Relaxed structures: Hf

Films of Hf with (10-10) faces were cut to different thicknesses. Each has the bulk's composition, and bare surfaces. The in-plane lattice was held at the bulk's, and all atoms relaxed.

The (10-10) surface of Hf (P63/mmc), 5.5 Å film, relaxed in PBEsol (VASP):
4
Lattice="3.1566 0 0 0 4.9893 0 0 0 16.6538" pbc="T T F"
Hf 1.578 3.742 6.658
Hf 0 1.247 7.493
Hf 0 3.742 9.161
Hf 1.578 1.247 9.996

The (10-10) surface of Hf (P63/mmc), 8.2 Å film, relaxed in PBEsol (VASP):
6
Lattice="3.1566 0 0 0 4.9893 0 0 0 19.3942" pbc="T T F"
Hf 1.578 3.742 6.615
Hf 0 1.247 7.495
Hf 0 3.742 9.2
Hf 1.578 1.247 10.194
Hf 1.578 3.742 11.899
Hf 0 1.247 12.779

The (10-10) surface of Hf (P63/mmc), 11.0 Å film, relaxed in PBEsol (VASP):
8
Lattice="3.1566 0 0 0 4.9893 0 0 0 22.1346" pbc="T T F"
Hf 1.578 3.742 6.614
Hf 0 1.247 7.475
Hf 0 3.742 9.222
Hf 1.578 1.247 10.173
Hf 1.578 3.742 11.962
Hf 0 1.247 12.913
Hf 0 3.742 14.659
Hf 1.578 1.247 15.52

The (10-10) surface of Hf (P63/mmc), 13.7 Å film, relaxed in PBEsol (VASP):
10
Lattice="3.1566 0 0 0 4.9893 0 0 0 24.875" pbc="T T F"
Hf 1.578 3.742 6.622
Hf 0 1.247 7.484
Hf 0 3.742 9.212
Hf 1.578 1.247 10.172
Hf 1.578 3.742 11.977
Hf 0 1.247 12.898
Hf 0 3.742 14.702
Hf 1.578 1.247 15.663
Hf 1.578 3.742 17.391
Hf 0 1.247 18.253
